Relaxed structures: Zr6IrSn2

In Zr6IrSn2, one Sn atom in 6 was replaced by Ga, As or Bi. All runs used one cell of 27 atoms, in which the atoms and the lattice relaxed.

Ga substituting for Sn in Zr6IrSn2 (P-62m), 1 in 6, relaxed in r2SCAN:
{"group": "P-6", "cell": {"a": 8.013, "c": 10.575}, "sites": [["Ga", "1a", 0, 0, 0], ["Ir", "1f", "2/3", "1/3", 0.5], ["Ir", "2i", "2/3", "1/3", 0.1636], ["Sn", "1c", "1/3", "2/3", 0], ["Sn", "2g", 0, 0, 0.3323], ["Sn", "2h", "1/3", "2/3", 0.3293], ["Zr", "3j", 0.4094, 0.3296, 0], ["Zr", "3k", 0.0672, 0.3351, 0.5], ["Zr", "6l", 0.064, 0.3265, 0.1616], ["Zr", "6l", 0.4164, 0.3333, 0.3322]]}

Ga substituting for Sn in Zr6IrSn2 (P-62m), 1 in 6, relaxed in PBEsol:
{"group": "P-6", "cell": {"a": 7.921, "c": 10.479}, "sites": [["Ga", "1a", 0, 0, 0], ["Ir", "1f", "2/3", "1/3", 0.5], ["Ir", "2i", "2/3", "1/3", 0.1626], ["Sn", "1c", "1/3", "2/3", 0], ["Sn", "2g", 0, 0, 0.3327], ["Sn", "2h", "1/3", "2/3", 0.3294], ["Zr", "3j", 0.4064, 0.3293, 0], ["Zr", "3k", 0.067, 0.3351, 0.5], ["Zr", "6l", 0.0638, 0.3266, 0.1618], ["Zr", "6l", 0.415, 0.3334, 0.3319]]}

Ga substituting for Sn in Zr6IrSn2 (P-62m), 1 in 6, relaxed in HSE06:
{"group": "P-6", "cell": {"a": 8.029, "c": 10.45}, "sites": [["Ga", "1a", 0, 0, 0], ["Ir", "1f", "2/3", "1/3", 0.5], ["Ir", "2i", "2/3", "1/3", 0.1642], ["Sn", "1c", "1/3", "2/3", 0], ["Sn", "2g", 0, 0, 0.3305], ["Sn", "2h", "1/3", "2/3", 0.3299], ["Zr", "3j", 0.4109, 0.3303, 0], ["Zr", "3k", 0.0659, 0.3336, 0.5], ["Zr", "6l", 0.0635, 0.328, 0.1612], ["Zr", "6l", 0.4165, 0.3332, 0.3324]]}

As substituting for Sn in Zr6IrSn2 (P-62m), 1 in 6, relaxed in r2SCAN:
{"group": "P-6", "cell": {"a": 7.938, "c": 10.729}, "sites": [["As", "1a", 0, 0, 0], ["Ir", "1f", "2/3", "1/3", 0.5], ["Ir", "2i", "2/3", "1/3", 0.1629], ["Sn", "1c", "1/3", "2/3", 0], ["Sn", "2g", 0, 0, 0.3414], ["Sn", "2h", "1/3", "2/3", 0.3224], ["Zr", "3j", 0.4101, 0.3301, 0], ["Zr", "3k", 0.0725, 0.3438, 0.5], ["Zr", "6l", 0.0619, 0.3143, 0.1605], ["Zr", "6l", 0.4172, 0.3335, 0.3312]]}

As substituting for Sn in Zr6IrSn2 (P-62m), 1 in 6, relaxed in PBEsol:
{"group": "P-6", "cell": {"a": 7.858, "c": 10.606}, "sites": [["As", "1a", 0, 0, 0], ["Ir", "1f", "2/3", "1/3", 0.5], ["Ir", "2i", "2/3", "1/3", 0.162], ["Sn", "1c", "1/3", "2/3", 0], ["Sn", "2g", 0, 0, 0.3417], ["Sn", "2h", "1/3", "2/3", 0.3219], ["Zr", "3j", 0.4071, 0.3295, 0], ["Zr", "3k", 0.0725, 0.3445, 0.5], ["Zr", "6l", 0.0614, 0.3141, 0.1606], ["Zr", "6l", 0.4158, 0.3336, 0.3312]]}

As substituting for Sn in Zr6IrSn2 (P-62m), 1 in 6, relaxed in HSE06:
{"group": "P-6", "cell": {"a": 7.935, "c": 10.645}, "sites": [["As", "1a", 0, 0, 0], ["Ir", "1f", "2/3", "1/3", 0.5], ["Ir", "2i", "2/3", "1/3", 0.1635], ["Sn", "1c", "1/3", "2/3", 0], ["Sn", "2g", 0, 0, 0.3416], ["Sn", "2h", "1/3", "2/3", 0.3219], ["Zr", "3j", 0.4112, 0.3305, 0], ["Zr", "3k", 0.0714, 0.3438, 0.5], ["Zr", "6l", 0.0606, 0.3132, 0.1599], ["Zr", "6l", 0.4174, 0.3335, 0.3314]]}

Bi substituting for Sn in Zr6IrSn2 (P-62m), 1 in 6, relaxed in r2SCAN:
{"group": "P-6", "cell": {"a": 8.005, "c": 10.761}, "sites": [["Bi", "1a", 0, 0, 0], ["Ir", "1f", "2/3", "1/3", 0.5], ["Ir", "2i", "2/3", "1/3", 0.1675], ["Sn", "1c", "1/3", "2/3", 0], ["Sn", "2g", 0, 0, 0.3363], ["Sn", "2h", "1/3", "2/3", 0.3338], ["Zr", "3j", 0.4201, 0.3362, 0], ["Zr", "3k", 0.0663, 0.3346, 0.5], ["Zr", "6l", 0.0666, 0.3341, 0.1689], ["Zr", "6l", 0.4164, 0.3332, 0.3336]]}

Bi substituting for Sn in Zr6IrSn2 (P-62m), 1 in 6, relaxed in PBEsol:
{"group": "P-6", "cell": {"a": 7.927, "c": 10.638}, "sites": [["Bi", "1a", 0, 0, 0], ["Ir", "1f", "2/3", "1/3", 0.5], ["Ir", "2i", "2/3", "1/3", 0.1679], ["Sn", "1c", "1/3", "2/3", 0], ["Sn", "2g", 0, 0, 0.336], ["Sn", "2h", "1/3", "2/3", 0.3338], ["Zr", "3j", 0.4187, 0.3362, 0], ["Zr", "3k", 0.066, 0.3345, 0.5], ["Zr", "6l", 0.0663, 0.3342, 0.1689], ["Zr", "6l", 0.4145, 0.3333, 0.3338]]}

Bi substituting for Sn in Zr6IrSn2 (P-62m), 1 in 6, relaxed in HSE06:
{"group": "P-6", "cell": {"a": 8.015, "c": 10.635}, "sites": [["Bi", "1a", 0, 0, 0], ["Ir", "1f", "2/3", "1/3", 0.5], ["Ir", "2i", "2/3", "1/3", 0.1673], ["Sn", "1c", "1/3", "2/3", 0], ["Sn", "2g", 0, 0, 0.3373], ["Sn", "2h", "1/3", "2/3", 0.3332], ["Zr", "3j", 0.4201, 0.3361, 0], ["Zr", "3k", 0.0654, 0.3359, 0.5], ["Zr", "6l", 0.0651, 0.3333, 0.1689], ["Zr", "6l", 0.4169, 0.3333, 0.3335]]}
